Relaxed structures: Ta2V3Mo

In Ta2V3Mo, one V atom in 12 was replaced by Cr, Zr or Nb. All runs used one cell of 24 atoms, in which the atoms and the lattice relaxed.

Ta2V3Mo (R-3m), relaxed in r2SCAN+rVV10:
{"group": "R-3m", "cell": {"a": 5.083, "c": 12.313}, "sites": [["Mo", "3a", 0, 0, 0], ["Ta", "6c", 0, 0, 0.3755], ["V", "9d", 0, 0.5, 0.5]]}

Ta2V3Mo (R-3m), relaxed in HSE06:
{"group": "R-3m", "cell": {"a": 5.079, "c": 12.297}, "sites": [["Mo", "3a", 0, 0, 0], ["Ta", "6c", 0, 0, 0.3755], ["V", "9d", 0, 0.5, 0.5]]}

Cr substituting for V in Ta2V3Mo (R-3m), 1 in 12, relaxed in r2SCAN:
{"group": "C2/m", "cell": {"a": 10.092, "b": 10.187, "c": 7.167, "beta": 90.33}, "sites": [["Cr", "2a", 0, 0, 0], ["Mo", "4h", 0, 0.2498, 0.5], ["Mo", "4i", 0.2483, 0, 0.0008], ["Ta", "4i", 0.1253, 0, 0.3755], ["Ta", "4i", 0.126, 0.5, 0.3748], ["Ta", "8j", 0.1245, 0.2501, 0.1243], ["V", "2b", 0, 0.5, 0], ["V", "4f", 0.25, 0.25, 0.5], ["V", "8j", 0.1231, 0.1243, 0.7525], ["V", "8j", 0.1251, 0.3749, 0.7503]]}

Cr substituting for V in Ta2V3Mo (R-3m), 1 in 12, relaxed in PBEsol:
{"group": "C2/m", "cell": {"a": 10.04, "b": 10.106, "c": 7.121, "beta": 90.18}, "sites": [["Cr", "2a", 0, 0, 0], ["Mo", "4h", 0, 0.2498, 0.5], ["Mo", "4i", 0.2485, 0, 0.0006], ["Ta", "4i", 0.1251, 0, 0.3752], ["Ta", "4i", 0.126, 0.5, 0.3748], ["Ta", "8j", 0.1245, 0.2499, 0.1243], ["V", "2b", 0, 0.5, 0], ["V", "4f", 0.25, 0.25, 0.5], ["V", "8j", 0.1232, 0.1244, 0.7523], ["V", "8j", 0.1251, 0.3749, 0.7502]]}

Cr substituting for V in Ta2V3Mo (R-3m), 1 in 12, relaxed in r2SCAN+rVV10:
{"group": "C2/m", "cell": {"a": 10.068, "b": 10.159, "c": 7.149, "beta": 90.32}, "sites": [["Cr", "2a", 0, 0, 0], ["Mo", "4h", 0, 0.2498, 0.5], ["Mo", "4i", 0.2483, 0, 0.0008], ["Ta", "4i", 0.1253, 0, 0.3754], ["Ta", "4i", 0.126, 0.5, 0.3748], ["Ta", "8j", 0.1245, 0.2501, 0.1243], ["V", "2b", 0, 0.5, 0], ["V", "4f", 0.25, 0.25, 0.5], ["V", "8j", 0.1231, 0.1244, 0.7525], ["V", "8j", 0.1251, 0.3749, 0.7503]]}

Cr substituting for V in Ta2V3Mo (R-3m), 1 in 12, relaxed in HSE06:
{"group": "C2/m", "cell": {"a": 10.055, "b": 10.159, "c": 7.142, "beta": 90.12}, "sites": [["Cr", "2a", 0, 0, 0], ["Mo", "4h", 0, 0.2498, 0.5], ["Mo", "4i", 0.2478, 0, 0.0015], ["Ta", "4i", 0.1256, 0, 0.3764], ["Ta", "4i", 0.1263, 0.5, 0.3746], ["Ta", "8j", 0.1247, 0.2507, 0.1243], ["V", "2b", 0, 0.5, 0], ["V", "4f", 0.25, 0.25, 0.5], ["V", "8j", 0.1225, 0.1241, 0.7531], ["V", "8j", 0.1251, 0.3748, 0.7502]]}

Zr substituting for V in Ta2V3Mo (R-3m), 1 in 12, relaxed in r2SCAN:
{"group": "C2/m", "cell": {"a": 10.226, "b": 10.251, "c": 7.219, "beta": 90.91}, "sites": [["Mo", "4h", 0, 0.2506, 0.5], ["Mo", "4i", 0.2438, 0.5, 0.9999], ["Ta", "4i", 0.1247, 0.5, 0.3764], ["Ta", "4i", 0.1287, 0, 0.3815], ["Ta", "8j", 0.1264, 0.2536, 0.1269], ["V", "2b", 0, 0.5, 0], ["V", "4f", 0.25, 0.25, 0.5], ["V", "8j", 0.1241, 0.3752, 0.7481], ["V", "8j", 0.1299, 0.1273, 0.7425], ["Zr", "2a", 0, 0, 0]]}

Zr substituting for V in Ta2V3Mo (R-3m), 1 in 12, relaxed in PBEsol:
{"group": "C2/m", "cell": {"a": 10.18, "b": 10.16, "c": 7.171, "beta": 90.67}, "sites": [["Mo", "4h", 0, 0.2504, 0.5], ["Mo", "4i", 0.2439, 0.5, 0.9999], ["Ta", "4i", 0.1246, 0.5, 0.3764], ["Ta", "4i", 0.1287, 0, 0.3813], ["Ta", "8j", 0.1264, 0.2535, 0.127], ["V", "2b", 0, 0.5, 0], ["V", "4f", 0.25, 0.25, 0.5], ["V", "8j", 0.124, 0.3752, 0.7482], ["V", "8j", 0.1301, 0.1273, 0.7429], ["Zr", "2a", 0, 0, 0]]}

Zr substituting for V in Ta2V3Mo (R-3m), 1 in 12, relaxed in r2SCAN+rVV10:
{"group": "C2/m", "cell": {"a": 10.201, "b": 10.222, "c": 7.2, "beta": 90.86}, "sites": [["Mo", "4h", 0, 0.2505, 0.5], ["Mo", "4i", 0.2439, 0.5, 0.9998], ["Ta", "4i", 0.1247, 0.5, 0.3764], ["Ta", "4i", 0.1287, 0, 0.3814], ["Ta", "8j", 0.1264, 0.2536, 0.1269], ["V", "2b", 0, 0.5, 0], ["V", "4f", 0.25, 0.25, 0.5], ["V", "8j", 0.1241, 0.3752, 0.7481], ["V", "8j", 0.1299, 0.1273, 0.7427], ["Zr", "2a", 0, 0, 0]]}

Zr substituting for V in Ta2V3Mo (R-3m), 1 in 12, relaxed in HSE06:
{"group": "C2/m", "cell": {"a": 10.178, "b": 10.228, "c": 7.197, "beta": 90.88}, "sites": [["Mo", "4h", 0, 0.2508, 0.5], ["Mo", "4i", 0.2441, 0.5, 0.9996], ["Ta", "4i", 0.1249, 0.5, 0.3764], ["Ta", "4i", 0.1285, 0, 0.3815], ["Ta", "8j", 0.1263, 0.2536, 0.1268], ["V", "2b", 0, 0.5, 0], ["V", "4f", 0.25, 0.25, 0.5], ["V", "8j", 0.1242, 0.3753, 0.7478], ["V", "8j", 0.1297, 0.1276, 0.7413], ["Zr", "2a", 0, 0, 0]]}

Nb substituting for V in Ta2V3Mo (R-3m), 1 in 12, relaxed in r2SCAN:
{"group": "C2/m", "cell": {"a": 10.185, "b": 10.229, "c": 7.211, "beta": 90.63}, "sites": [["Mo", "4h", 0, 0.2503, 0.5], ["Mo", "4i", 0.2459, 0.5, 0.9999], ["Nb", "2a", 0, 0, 0], ["Ta", "4i", 0.1249, 0.5, 0.376], ["Ta", "4i", 0.1273, 0, 0.3788], ["Ta", "8j", 0.1255, 0.252, 0.126], ["V", "2b", 0, 0.5, 0], ["V", "4f", 0.25, 0.25, 0.5], ["V", "8j", 0.1245, 0.3751, 0.749], ["V", "8j", 0.1273, 0.1266, 0.746]]}

Nb substituting for V in Ta2V3Mo (R-3m), 1 in 12, relaxed in PBEsol:
{"group": "C2/m", "cell": {"a": 10.136, "b": 10.144, "c": 7.164, "beta": 90.44}, "sites": [["Mo", "4h", 0, 0.2502, 0.5], ["Mo", "4i", 0.2459, 0.5, 0], ["Nb", "2a", 0, 0, 0], ["Ta", "4i", 0.1249, 0.5, 0.3761], ["Ta", "4i", 0.1272, 0, 0.3787], ["Ta", "8j", 0.1255, 0.2519, 0.126], ["V", "2b", 0, 0.5, 0], ["V", "4f", 0.25, 0.25, 0.5], ["V", "8j", 0.1245, 0.3751, 0.749], ["V", "8j", 0.1276, 0.1266, 0.7459]]}

Nb substituting for V in Ta2V3Mo (R-3m), 1 in 12, relaxed in r2SCAN+rVV10:
{"group": "C2/m", "cell": {"a": 10.161, "b": 10.201, "c": 7.192, "beta": 90.6}, "sites": [["Mo", "4h", 0, 0.2503, 0.5], ["Mo", "4i", 0.2459, 0.5, 0.9999], ["Nb", "2a", 0, 0, 0], ["Ta", "4i", 0.1249, 0.5, 0.376], ["Ta", "4i", 0.1273, 0, 0.3788], ["Ta", "8j", 0.1255, 0.252, 0.126], ["V", "2b", 0, 0.5, 0], ["V", "4f", 0.25, 0.25, 0.5], ["V", "8j", 0.1245, 0.3751, 0.749], ["V", "8j", 0.1273, 0.1266, 0.746]]}

Nb substituting for V in Ta2V3Mo (R-3m), 1 in 12, relaxed in HSE06:
{"group": "C2/m", "cell": {"a": 10.151, "b": 10.193, "c": 7.188, "beta": 90.63}, "sites": [["Mo", "4h", 0, 0.2504, 0.5], ["Mo", "4i", 0.2458, 0.5, 0.9997], ["Nb", "2a", 0, 0, 0], ["Ta", "4i", 0.125, 0.5, 0.376], ["Ta", "4i", 0.1272, 0, 0.3788], ["Ta", "8j", 0.1255, 0.2519, 0.126], ["V", "2b", 0, 0.5, 0], ["V", "4f", 0.25, 0.25, 0.5], ["V", "8j", 0.1245, 0.3752, 0.7489], ["V", "8j", 0.1274, 0.1267, 0.7457]]}
